Computed properties of Sr2ScCrO6 (Fm-3m)

This crystal was modelled from Ca2ScMoO6 (C2/m) by replacing Ca by Ba, then replacing Mo by Cr, then replacing Ba by Sr.

r2SCAN: meta-GGA DFT (our DFT code), gave the structure
PBEsol: plane-wave DFT (our DFT code), relaxed for itself
PET-OMat-S: machine-learned potential, relaxed for itself

Computing times, on virtual CPUs of a shared AMD EPYC server
Method | k-points | One run
r2SCAN (our DFT code) | 7×7×7 | 34 s on 1 CPU
PBEsol (our DFT code) | 7×7×7 | 28 s on 1 CPU
r2SCAN+SOC (VASP) | 7×7×7 | not given
OFR2 (VASP) | 7×7×7 | not given
PET-OMat-S | n/a | under 1 s on 1 CPU
PBEsol+DMFT (w2dynamics) | 12×12×12 | not given
One run is the wall time to compute the 10-atom cell from scratch, at fixed geometry with those k-points, plus any analysis of its bands, orbitals and charges, which differs between methods. DMFT's k-points and times are for primitive cells, which can have fewer atoms, and one run covers its bands and all the iterations of its loop.

r2SCAN tends to overstate a metal's moments. r2SCAN often misses the gap of magnetic compounds like this one. Bulk Sr2ScCrO6 was computed with parallel spins. At its relaxed geometry under PBEsol, the lower of two antiparallel starts ends about 35 meV per magnetic atom higher, and no other order was tried.

The crystal is cubic (Fm-3m). Its primitive cell in POSCAR format:
Sr2ScCrO6
1.0
4.8007 -2.7717 0.0308
4.8007 2.7717 0.0308
-3.2295 0 4.5056
O Sr Sc Cr
6 2 1 1
Direct
0.263 0.263 0.263
0.737 0.737 0.737
0.737 0.263 0.737
0.263 0.737 0.263
0.737 0.263 0.263
0.263 0.737 0.737
0.25 0.25 0.75
0.75 0.75 0.25
0 0 0
0.5 0.5 0.5

Property | r2SCAN | PBEsol | PET-OMat-S
Formation energy (eV/atom) | −2.979 | −2.829 | n/a
Spin moment per atom (μB) | 0.10 | 0.10 | n/a
Volume per atom (Å³) | 12.05 | 11.86 | 12.45
Bulk modulus (GPa) | n/a | 170 | n/a

It has no band gap in r2SCAN, and the states at the Fermi level are mainly Cr d and O p. The hybrid HSE06 in our DFT code has no result, as its electronic state failed the program's own checks. The hybrid HSE06 in the program VASP has no result, as it failed a test of convergence. Dynamical mean-field theory (PBEsol+DMFT in w2dynamics; U = 5.7 eV and J = 0.7 eV on Cr d; a static U of 8 eV on O p) describes the paramagnet at 600 K. Such results depend on U and J, and some true Mott insulators stay metals. The paramagnet is a metal whose quasiparticles are damped, so its mass enhancement is rough. It has a mass enhancement of 1.9 and unscreened d moments of up to 0.9 μB.

At 0 K, r2SCAN finds it unstable, with imaginary vibration at the zone centre (down to 72i cm⁻¹).